Computed properties of Ta2Nb3N5 (Immm)

The starting structure is that of NbN (Fm-3m), with 2/5 of the Nb replaced by Ta in one ordered arrangement.

r2SCAN: meta-GGA DFT (VASP), gave the structure
PBEsol: plane-wave DFT (VASP), relaxed for itself
MACE-MPA-0: machine-learned potential, relaxed for itself

Computing times, on virtual CPUs of a shared server
Method | k-points | One run
r2SCAN (VASP) | 10×10×10 | not given
r2SCAN (GPAW) | 10×10×10 | 48 min on 8 CPUs
PBEsol (VASP) | 10×10×10 | not given
LAK (VASP) | 10×10×10 | not given
MACE-MPA-0 | n/a | under 1 s on 1 CPU
One run is the wall time to compute the 10-atom cell from scratch, at fixed geometry with those k-points, plus any analysis of its bands, orbitals and charges, which differs between methods.

A machine-learned potential finds that this structure, once disturbed, distorts and gains at least 35 meV per atom. The density of states is a broadened average over interpolated bands, and can be 20% or more from the value at the Fermi level itself.

Property | Method and value
Formation energy (eV/atom) | r2SCAN gives −1.127, PBEsol gives −1.183, MACE-MPA-0 gives −0.941
Volume per atom (Å³) | r2SCAN gives 10.75, PBEsol gives 10.53, MACE-MPA-0 gives 11.08
Density of states at E_F (states/eV per atom) | r2SCAN gives 0.32, PBEsol gives 0.33

It has no band gap in r2SCAN, and the states at the Fermi level are mainly Nb d and Ta d. With 13×13×13 k-points in place of 10×10×10, r2SCAN gives a density of states at E_F of 0.29 states/eV per atom.

At 0 K, MACE-MPA-0 finds it unstable against strain.

data_Ta2Nb3N5
_symmetry_space_group_name_H-M 'Immm'
_symmetry_Int_Tables_number 71
_cell_length_a 3.08
_cell_length_b 4.361
_cell_length_c 16.004
_cell_angle_alpha 90
_cell_angle_beta 90
_cell_angle_gamma 90
loop_
_atom_site_label
_atom_site_fract_x
_atom_site_fract_y
_atom_site_fract_z
N1 0 0 0.1877
N2 0 0 0.3937
N3 0 0 0
Nb1 0 0.5 0.2114
Nb2 0 0.5 0
Ta1 0.5 0 0.0928